Relaxed structures: GeSb2Te4

In GeSb2Te4, one Ge atom in 7 was replaced by Ti or Pd. All runs used one cell of 49 atoms, in which the atoms and the lattice relaxed.

Ti substituting for Ge in GeSb2Te4 (R3m), 1 in 7, spin-polarized, relaxed in r2SCAN+rVV10:
{"group": "R3", "cell": {"a": 11.177, "c": 42.682}, "sites": [["Ge", "9b", 0.0477, 0.8105, 0.2337], ["Ge", "9b", 0.1411, 0.43, 0.5671], ["Sb", "3a", 0, 0, 0.0859], ["Sb", "3a", 0, 0, 0.3247], ["Sb", "9b", 0.0443, 0.809, 0.753], ["Sb", "9b", 0.0541, 0.8164, 0.9928], ["Sb", "9b", 0.1453, 0.4294, 0.0856], ["Sb", "9b", 0.1454, 0.4298, 0.324], ["Te", "3a", 0, 0, 0.2009], ["Te", "3a", 0, 0, 0.4594], ["Te", "3a", 0, 0, 0.7048], ["Te", "3a", 0, 0, 0.9512], ["Te", "9b", 0.0453, 0.808, 0.8677], ["Te", "9b", 0.0472, 0.8091, 0.126], ["Te", "9b", 0.0473, 0.8166, 0.6157], ["Te", "9b", 0.0479, 0.8089, 0.372], ["Te", "9b", 0.1417, 0.4285, 0.7042], ["Te", "9b", 0.1431, 0.429, 0.9507], ["Te", "9b", 0.1432, 0.4282, 0.4596], ["Te", "9b", 0.1443, 0.4305, 0.2032], ["Ti", "3a", 0, 0, 0.5713]]}

Ti substituting for Ge in GeSb2Te4 (R3m), 1 in 7, spin-polarized, relaxed in rVV10:
{"group": "R3", "cell": {"a": 11.466, "c": 42.852}, "sites": [["Ge", "9b", 0.0449, 0.8086, 0.2325], ["Ge", "9b", 0.1446, 0.4304, 0.5658], ["Sb", "3a", 0, 0, 0.0876], ["Sb", "3a", 0, 0, 0.3249], ["Sb", "9b", 0.0439, 0.8086, 0.7543], ["Sb", "9b", 0.054, 0.8156, 0.9929], ["Sb", "9b", 0.1447, 0.4296, 0.3244], ["Sb", "9b", 0.1448, 0.4298, 0.0868], ["Te", "3a", 0, 0, 0.1989], ["Te", "3a", 0, 0, 0.4604], ["Te", "3a", 0, 0, 0.705], ["Te", "3a", 0, 0, 0.951], ["Te", "9b", 0.0462, 0.8189, 0.6153], ["Te", "9b", 0.048, 0.8098, 0.1271], ["Te", "9b", 0.0482, 0.8103, 0.8657], ["Te", "9b", 0.0484, 0.8087, 0.3719], ["Te", "9b", 0.1416, 0.4288, 0.704], ["Te", "9b", 0.1426, 0.4277, 0.4608], ["Te", "9b", 0.1436, 0.4289, 0.9508], ["Te", "9b", 0.1521, 0.4398, 0.2028], ["Ti", "3a", 0, 0, 0.571]]}

Pd substituting for Ge in GeSb2Te4 (R3m), 1 in 7, spin-polarized, relaxed in r2SCAN+rVV10:
{"group": "R3", "cell": {"a": 11.117, "c": 42.564}, "sites": [["Ge", "9b", 0.0455, 0.238, 0.3855], ["Ge", "9b", 0.1443, 0.7159, 0.7187], ["Pd", "3a", 0, 0, 0.7134], ["Sb", "3a", 0, 0, 0.1994], ["Sb", "3a", 0, 0, 0.9608], ["Sb", "9b", 0.0479, 0.2381, 0.6281], ["Sb", "9b", 0.0479, 0.2372, 0.866], ["Sb", "9b", 0.1399, 0.7109, 0.9612], ["Sb", "9b", 0.1433, 0.7156, 0.1996], ["Te", "3a", 0, 0, 0.0853], ["Te", "3a", 0, 0, 0.3353], ["Te", "3a", 0, 0, 0.5807], ["Te", "3a", 0, 0, 0.825], ["Te", "9b", 0.0455, 0.2296, 0.7489], ["Te", "9b", 0.0455, 0.2373, 0.2475], ["Te", "9b", 0.048, 0.239, 0.4922], ["Te", "9b", 0.05, 0.2386, 0.0021], ["Te", "9b", 0.1413, 0.7133, 0.0852], ["Te", "9b", 0.1419, 0.7144, 0.5806], ["Te", "9b", 0.1433, 0.7154, 0.8255], ["Te", "9b", 0.1525, 0.7121, 0.3377]]}

Pd substituting for Ge in GeSb2Te4 (R3m), 1 in 7, spin-polarized, relaxed in rVV10:
{"group": "R3", "cell": {"a": 11.381, "c": 42.942}, "sites": [["Ge", "9b", 0.046, 0.2375, 0.3869], ["Ge", "9b", 0.1442, 0.7156, 0.7203], ["Pd", "3a", 0, 0, 0.7144], ["Sb", "3a", 0, 0, 0.1987], ["Sb", "3a", 0, 0, 0.9604], ["Sb", "9b", 0.0479, 0.2379, 0.6278], ["Sb", "9b", 0.048, 0.2367, 0.8648], ["Sb", "9b", 0.1398, 0.7111, 0.9608], ["Sb", "9b", 0.143, 0.7153, 0.1983], ["Te", "3a", 0, 0, 0.0875], ["Te", "3a", 0, 0, 0.3349], ["Te", "3a", 0, 0, 0.5807], ["Te", "3a", 0, 0, 0.8235], ["Te", "9b", 0.0443, 0.2267, 0.7505], ["Te", "9b", 0.045, 0.2369, 0.2471], ["Te", "9b", 0.0481, 0.2393, 0.4909], ["Te", "9b", 0.0505, 0.2385, 0.0018], ["Te", "9b", 0.1413, 0.7135, 0.0872], ["Te", "9b", 0.1417, 0.7143, 0.5802], ["Te", "9b", 0.1429, 0.7154, 0.8243], ["Te", "9b", 0.1538, 0.712, 0.3377]]}
